Na4In2SbAs (P4/mmm)

Na4In2SbAs was modelled from Li2InSb (P4/mmm; itself made from LiPb by substitution) by making a 1 + 1 superlattice of Sb and As (110) planes (on the ordered crystal's own axes), then replacing Li by Na.

How was it computed?
GPAW relaxed the cell in PBEsol, with GPAW's PBE PAW data sets, plane waves to 550 eV, Gaussian smearing of 0.1 eV.

Computing times, on virtual CPUs of a shared server
Method | k-points | One run
PBEsol (GPAW) | 8×8×5 | 1.9 min on 4 CPUs
LAK (VASP) | 8×8×5 | not given
One run is the wall time to compute the 8-atom cell from scratch, at fixed geometry with those k-points, plus any analysis of its bands, orbitals and charges, which differs between methods.

The cell's proportions changed by 43% as it relaxed. A machine-learned potential finds that this structure, once disturbed, distorts and gains at least 11 meV per atom. The density of states is a broadened average over interpolated bands, and can be 20% or more from the value at the Fermi level itself. In a related crystal, the density of states at E_F still moved on a denser k-mesh.

Where are the atoms?
The crystal is tetragonal (P4/mmm). Its primitive cell in fractional coordinates:
a, b, c = 4.452, 4.452, 9.716 Å; α, β, γ = 90°, 90°, 90°
Na 0 0 0.7313
Na 0.5 0.5 0.7313
Na 0 0 0.2687
Na 0.5 0.5 0.2687
In 0.5 0 0
In 0 0.5 0
As 0.5 0 0.5
Sb 0 0.5 0.5

What does the calculation predict?
Formation energy (eV/atom): PBEsol gives −0.178
Volume per atom (Å³): PBEsol gives 24.07
Density of states at E_F (states/eV per atom): PBEsol gives 0.48

It has no band gap in PBEsol, and the states at the Fermi level are mainly In p, Sb p and As p. Local-orbital revPBE in the program SIESTA disagrees on the volume per atom, giving 26.97 Å³. The machine-learned potential SevenNet-0 has no result, as it relaxes the parent to another structure.